Relaxed structures: ScCo

In ScCo, every Co atom was replaced by Fe or Ni. Each began in the structure of ScCo, and the atoms and the lattice relaxed within its symmetry.

ScCo (Pm-3m), spin-polarized, relaxed in LDA (VASP):
{"group": "Pm-3m", "cell": {"a": 3.036}, "sites": [["Co", "1b", 0.5, 0.5, 0.5], ["Sc", "1a", 0, 0, 0]]}

ScCo (Pm-3m), spin-polarized, relaxed in r2SCAN-L (VASP):
{"group": "Pm-3m", "cell": {"a": 3.126}, "sites": [["Co", "1b", 0.5, 0.5, 0.5], ["Sc", "1a", 0, 0, 0]]}

ScCo (Pm-3m), spin-polarized, relaxed in HISS (our DFT code):
{"group": "Pm-3m", "cell": {"a": 3.242}, "sites": [["Co", "1b", 0.5, 0.5, 0.5], ["Sc", "1a", 0, 0, 0]]}

ScCo (Pm-3m), spin-polarized, relaxed in HSE06 (our DFT code):
{"group": "Pm-3m", "cell": {"a": 3.221}, "sites": [["Co", "1b", 0.5, 0.5, 0.5], ["Sc", "1a", 0, 0, 0]]}

ScFe (Pm-3m), spin-polarized, relaxed in r2SCAN (our DFT code):
{"group": "Pm-3m", "cell": {"a": 3.241}, "sites": [["Fe", "1b", 0.5, 0.5, 0.5], ["Sc", "1a", 0, 0, 0]]}

ScFe (Pm-3m), spin-polarized, relaxed in LDA (VASP):
{"group": "Pm-3m", "cell": {"a": 3.039}, "sites": [["Fe", "1b", 0.5, 0.5, 0.5], ["Sc", "1a", 0, 0, 0]]}

ScFe (Pm-3m), spin-polarized, relaxed in r2SCAN+rVV10 (our DFT code):
{"group": "Pm-3m", "cell": {"a": 3.228}, "sites": [["Fe", "1b", 0.5, 0.5, 0.5], ["Sc", "1a", 0, 0, 0]]}

ScFe (Pm-3m), spin-polarized, relaxed in HISS (our DFT code):
{"group": "Pm-3m", "cell": {"a": 3.308}, "sites": [["Fe", "1b", 0.5, 0.5, 0.5], ["Sc", "1a", 0, 0, 0]]}

ScFe (Pm-3m), spin-polarized, relaxed in HSE06 (our DFT code):
{"group": "Pm-3m", "cell": {"a": 3.298}, "sites": [["Fe", "1b", 0.5, 0.5, 0.5], ["Sc", "1a", 0, 0, 0]]}

ScNi (Pm-3m), relaxed in r2SCAN-L (VASP):
{"group": "Pm-3m", "cell": {"a": 3.153}, "sites": [["Ni", "1b", 0.5, 0.5, 0.5], ["Sc", "1a", 0, 0, 0]]}
